Crystal record: Ca4ZnSe5 (R-3m)

Ca4ZnSe5 was derived from Ca4MgSe5 (R-3m) by replacing Mg by Zn.

r2SCAN: meta-GGA DFT (VASP), gave the structure
HSE06: hybrid DFT (VASP), at the r2SCAN geometry
PBEsol: plane-wave DFT (VASP), relaxed for itself
MACE-MPA-0: machine-learned potential, relaxed for itself

Computing times, on virtual CPUs of a shared Intel Xeon server
Method | k-points | One run
r2SCAN (VASP) | 10×10×10 | 3.1 min on 16 CPUs
PBEsol (VASP) | 10×10×10 | 2.3 min on 8 CPUs
HSE06 (VASP) | 5×5×5 | 49 min on 16 CPUs
MACE-MPA-0 | n/a | under 1 s on 1 CPU
One run is the wall time to compute the 10-atom cell from scratch, at fixed geometry with those k-points, plus any analysis of its bands, orbitals and charges, which differs between methods.

Band gap (eV): r2SCAN gives 2.42, HSE06 gives 2.93, PBEsol gives 1.83
Formation energy (eV/atom): r2SCAN gives −1.925, PBEsol gives −1.682, MACE-MPA-0 gives −1.683
Volume per atom (Å³): r2SCAN gives 24.64, PBEsol gives 23.85, MACE-MPA-0 gives 25.13
Bulk modulus (GPa): MACE-MPA-0 gives 50
Harmonic-mean electron mass (m_e): r2SCAN gives 0.550, PBEsol gives 0.439
Harmonic-mean hole mass (m_e): r2SCAN gives 0.47, PBEsol gives 0.39

In r2SCAN the gap is indirect; the valence edge is mainly Se p.

At 0 K, MACE-MPA-0 finds it unstable, with imaginary vibration at the zone centre (down to 29i cm⁻¹).

{"space_group": "R-3m (No. 166, hexagonal axes)", "abc_angstrom": [4.117, 4.117, 50.351], "angles": [90, 90, 120], "sites": [["Zn", "3a", 0, 0, 0], ["Ca", "6c", 0, 0, 0.2012], ["Ca", "6c", 0, 0, 0.3963], ["Se", "3b", 0, 0, 0.5], ["Se", "6c", 0, 0, 0.0975], ["Se", "6c", 0, 0, 0.3054]]}

Ca has 6 Se at 2.95 to 2.96 Å; Zn has 6 Se at 2.76 Å.